Relaxed structures: NbCuTe2

In NbCuTe2, every Nb atom was replaced by V, Sb or Ta. Each began in the structure of NbCuTe2, and the atoms and the lattice relaxed within its symmetry.

NbCuTe2 (P21/m), relaxed in r2SCAN (VASP):
{"group": "P2_1/m", "cell": {"a": 6.781, "b": 3.853, "c": 7.31, "beta": 108.29}, "sites": [["Cu", "2e", 0.1044, 0.75, 0.0919], ["Nb", "2e", 0.3262, 0.75, 0.5061], ["Te", "2e", 0.0062, 0.25, 0.2914], ["Te", "2e", 0.4933, 0.25, 0.7865]]}

NbCuTe2 (P21/m), relaxed in PBEsol (VASP):
{"group": "P2_1/m", "cell": {"a": 6.679, "b": 3.765, "c": 7.215, "beta": 107.47}, "sites": [["Cu", "2e", 0.1067, 0.75, 0.0917], ["Nb", "2e", 0.3247, 0.75, 0.5058], ["Te", "2e", 0.0022, 0.25, 0.2936], ["Te", "2e", 0.4909, 0.25, 0.7909]]}

VCuTe2 (P21/m), spin-polarized, relaxed in PBEsol (VASP):
{"group": "P2_1/m", "cell": {"a": 6.636, "b": 3.976, "c": 6.925, "beta": 108.13}, "sites": [["Cu", "2e", 0.106, 0.75, 0.0943], ["Te", "2e", 0.0121, 0.25, 0.2982], ["Te", "2e", 0.4856, 0.25, 0.7644], ["V", "2e", 0.3011, 0.75, 0.5031]]}

SbCuTe2 (P21/m), relaxed in PBEsol (VASP):
{"group": "P2_1/m", "cell": {"a": 7.547, "b": 4.208, "c": 7.794, "beta": 112.17}, "sites": [["Cu", "2e", 0.0732, 0.75, 0.0965], ["Sb", "2e", 0.2828, 0.75, 0.516], ["Te", "2e", 0.0108, 0.75, 0.7472], ["Te", "2e", 0.4609, 0.75, 0.2364]]}

TaCuTe2 (P21/m), relaxed in PBEsol (VASP):
{"group": "P2_1/m", "cell": {"a": 6.632, "b": 3.774, "c": 7.213, "beta": 107.46}, "sites": [["Cu", "2e", 0.1066, 0.75, 0.0921], ["Ta", "2e", 0.3278, 0.75, 0.5057], ["Te", "2e", 0.004, 0.25, 0.2955], ["Te", "2e", 0.4885, 0.25, 0.7933]]}

SbCuTe2 (P21/m), held on the lattice of NbCuTe2, relaxed in r2SCAN (VASP):
{"group": "P2_1/m", "cell": {"a": 6.781, "b": 3.853, "c": 7.31, "beta": 108.3}, "sites": [["Cu", "2e", 0.1038, 0.75, 0.0895], ["Sb", "2e", 0.3278, 0.75, 0.5487], ["Te", "2e", 0.0131, 0.25, 0.2768], ["Te", "2e", 0.4875, 0.75, 0.158]]}

SbCuTe2 (P21/m), held on the lattice of NbCuTe2, relaxed in PBEsol (VASP):
{"group": "P2_1/m", "cell": {"a": 6.679, "b": 3.765, "c": 7.215, "beta": 107.47}, "sites": [["Cu", "2e", 0.1113, 0.75, 0.0898], ["Sb", "2e", 0.3282, 0.75, 0.5295], ["Te", "2e", 0.0045, 0.25, 0.2756], ["Te", "2e", 0.4976, 0.75, 0.1579]]}
